Computed properties of Na3SbS4 (P-43m)

This crystal was modelled from Cu3SbS4 (P-43m) by replacing Cu by Na.

How was it computed?
The geometry is from r2SCAN (our DFT code, 500 eV cutoff) under symmetry constraints. Single-point runs followed with LDA+SOC (VASP). Values from the hybrid HSE06 (our DFT code) and PBEsol (our DFT code) follow a separate relaxation.

Computing times, on virtual CPUs of a shared AMD EPYC server
Method | k-points | One run
r2SCAN (our DFT code) | 7×7×7 | 44 s on 1 CPU
PBEsol (our DFT code) | 7×7×7 | 22 s on 1 CPU
LDA+SOC (VASP) | 7×7×7 | not given
M11-L (VASP) | 7×7×7 | not given
LAK (VASP) | 7×7×7 | not given
HSE06 (our DFT code) | 7×7×7 | 58 s on 8 CPUs
One run is the wall time to compute the 8-atom cell from scratch, at fixed geometry with those k-points, plus any analysis of its bands, orbitals and charges, which differs between methods.

The formation energy's elemental references include the S8 molecule.

Where are the atoms?
The crystal is cubic (P-43m). Its primitive cell in extended XYZ format, in Å:
8
Lattice="6.118 0 0 0 6.118 0 0 0 6.118" pbc="T T T"
S 1.354 1.354 1.354
S 1.354 4.764 4.764
S 4.764 4.764 1.354
S 4.764 1.354 4.764
Na 0 3.059 3.059
Na 3.059 0 3.059
Na 3.059 3.059 0
Sb 0 0 0

Na has 4 S at 2.77 Å; Sb has 4 S at 2.34 Å.

What is known of its stability?
At 0 K, r2SCAN finds no imaginary vibration at the zone centre.

What does the calculation predict?
Band gap (eV): r2SCAN gives 1.98, HSE06 gives 2.73, PBEsol gives 1.54, LDA+SOC gives 1.44
Formation energy (eV/atom): r2SCAN gives −0.894, HSE06 gives −0.826, PBEsol gives −0.710
Volume per atom (Å³): r2SCAN gives 28.62, HSE06 gives 28.87, PBEsol gives 28.50
Bulk modulus (GPa): HSE06 gives 24, PBEsol gives 24
Harmonic-mean electron mass (m_e): HSE06 gives 0.411, PBEsol gives 0.402, LDA+SOC gives 0.367
Harmonic-mean hole mass (m_e): HSE06 gives 2.56

In r2SCAN the gap is indirect; the valence edge is mainly S p; the conduction edge is mainly S p and Na s.

What has been measured?
A sample of this composition has been made, with a cell that fits P-421c (quoted by Zhang et al., 2017).